Relaxed structures: YScO3

The crystal structure of YScO3 was changed from R-3c to Pm-3m, Imma or I4/mcm. The composition was held, and the atoms and the lattice relaxed within each structure's symmetry.

YScO3 (Pm-3m), unstable to distortion according to a learned potential, relaxed in r2SCAN (VASP):
{"group": "Pm-3m", "cell": {"a": 3.995}, "sites": [["O", "3d", 0, 0, 0.5], ["Sc", "1a", 0, 0, 0], ["Y", "1b", 0.5, 0.5, 0.5]]}

YScO3 (Pm-3m), unstable to distortion according to a learned potential, relaxed in PBEsol (Quantum ESPRESSO):
{"group": "Pm-3m", "cell": {"a": 3.968}, "sites": [["O", "3d", 0, 0, 0.5], ["Sc", "1a", 0, 0, 0], ["Y", "1b", 0.5, 0.5, 0.5]]}

YScO3 (Imma), unstable to distortion according to a learned potential, relaxed in r2SCAN (VASP):
{"group": "Imma", "cell": {"a": 5.618, "b": 8.121, "c": 5.517}, "sites": [["O", "4e", 0, 0.25, 0.6363], ["O", "8g", 0.25, 0.0782, 0.25], ["Sc", "4b", 0, 0, 0.5], ["Y", "4e", 0, 0.25, 0.0348]]}

YScO3 (I4/mcm), unstable to distortion according to a learned potential, relaxed in r2SCAN (VASP):
{"group": "I4/mcm", "cell": {"a": 5.591, "c": 7.937}, "sites": [["O", "4a", 0, 0, 0.25], ["O", "8h", 0.1638, 0.3362, 0], ["Sc", "4c", 0, 0, 0], ["Y", "4b", 0, 0.5, 0.25]]}

YScO3 (I4/mcm), unstable to distortion according to a learned potential, relaxed in PBEsol (Quantum ESPRESSO):
{"group": "I4/mcm", "cell": {"a": 5.545, "c": 7.89}, "sites": [["O", "4a", 0, 0, 0.25], ["O", "8h", 0.1636, 0.3364, 0], ["Sc", "4c", 0, 0, 0], ["Y", "4b", 0, 0.5, 0.25]]}
